Relaxed structures: Sn

Films of Sn with (001) faces were cut to different thicknesses. Hydrogen caps every broken bond. The in-plane lattice was held at the bulk's, and all atoms relaxed.

The (001) surface of Sn (Fd-3m), 16.3 Å film, hydrogen-capped, relaxed in PBEsol (VASP):
14
Lattice="4.6223 0 0 0 4.6223 0 0 0 29.713" pbc="T T F"
H 2.311 0.916 6.554
H 2.311 3.706 6.554
Sn 2.311 2.311 7.573
Sn 0 2.311 9.168
Sn 0 0 10.789
Sn 2.311 0 12.414
Sn 2.311 2.311 14.042
Sn 0 2.311 15.671
Sn 0 0 17.299
Sn 2.311 0 18.924
Sn 2.311 2.311 20.545
Sn 0 2.311 22.14
H 0 0.916 23.159
H 0 3.706 23.159
